Relaxed structures: SrTe

In SrTe, one Sr atom in 16 was replaced by Zn, Ba or Hg. All runs used one cell of 32 atoms, in which the atoms and the lattice relaxed.

Zn substituting for Sr in SrTe (Fm-3m), 1 in 16, relaxed in r2SCAN:
{"group": "R3m", "cell": {"a": 18.899, "c": 11.685}, "sites": [["Sr", "9b", 0, 0.5, 0.9996], ["Sr", "9b", 0.0857, 0.1715, 0.6637], ["Sr", "9b", 0.1641, 0.0821, 0.3325], ["Sr", "18c", 0.0028, 0.2493, 0.0077], ["Te", "3a", 0, 0, 0.5069], ["Te", "9b", 0.0848, 0.1697, 0.1736], ["Te", "9b", 0.1579, 0.079, 0.8392], ["Te", "9b", 0.1668, 0.3336, 0.8358], ["Te", "18c", 0.0019, 0.2525, 0.5036], ["Zn", "3a", 0, 0, 0.8712]]}

Zn substituting for Sr in SrTe (Fm-3m), 1 in 16, relaxed in PBEsol:
{"group": "R3m", "cell": {"a": 18.62, "c": 11.504}, "sites": [["Sr", "9b", 0.0821, 0.1643, 0.6667], ["Sr", "9b", 0.1668, 0.3335, 0.3341], ["Sr", "9b", 0.1713, 0.0857, 0.3355], ["Sr", "18c", 0.0865, 0.4172, 0.6591], ["Te", "3a", 0, 0, 0.4921], ["Te", "9b", 0.0004, 0.5002, 0.4973], ["Te", "9b", 0.0797, 0.1594, 0.1609], ["Te", "9b", 0.1686, 0.0843, 0.8273], ["Te", "18c", 0.0828, 0.4142, 0.1632], ["Zn", "3a", 0, 0, 0.1296]]}

Ba substituting for Sr in SrTe (Fm-3m), 1 in 16, relaxed in r2SCAN:
{"group": "Im-3m", "cell": {"a": 13.462}, "sites": [["Ba", "2a", 0, 0, 0], ["Sr", "6b", 0, 0, 0.5], ["Sr", "24h", 0, 0.2507, 0.2507], ["Te", "8c", 0.25, 0.25, 0.25], ["Te", "12d", 0, 0.25, 0.5], ["Te", "12e", 0, 0, 0.255]]}

Ba substituting for Sr in SrTe (Fm-3m), 1 in 16, relaxed in PBEsol:
{"group": "Im-3m", "cell": {"a": 13.258}, "sites": [["Ba", "2a", 0, 0, 0], ["Sr", "6b", 0, 0, 0.5], ["Sr", "24h", 0, 0.2507, 0.2507], ["Te", "8c", 0.25, 0.25, 0.25], ["Te", "12d", 0, 0.25, 0.5], ["Te", "12e", 0, 0, 0.2548]]}

Hg substituting for Sr in SrTe (Fm-3m), 1 in 16, relaxed in r2SCAN:
{"group": "Im-3m", "cell": {"a": 13.361}, "sites": [["Hg", "2a", 0, 0, 0], ["Sr", "6b", 0, 0, 0.5], ["Sr", "24h", 0, 0.2489, 0.2489], ["Te", "8c", 0.25, 0.25, 0.25], ["Te", "12d", 0, 0.25, 0.5], ["Te", "12e", 0, 0, 0.2423]]}

Hg substituting for Sr in SrTe (Fm-3m), 1 in 16, relaxed in PBEsol:
{"group": "Im-3m", "cell": {"a": 13.161}, "sites": [["Hg", "2a", 0, 0, 0], ["Sr", "6b", 0, 0, 0.5], ["Sr", "24h", 0, 0.249, 0.249], ["Te", "8c", 0.25, 0.25, 0.25], ["Te", "12d", 0, 0.25, 0.5], ["Te", "12e", 0, 0, 0.2415]]}
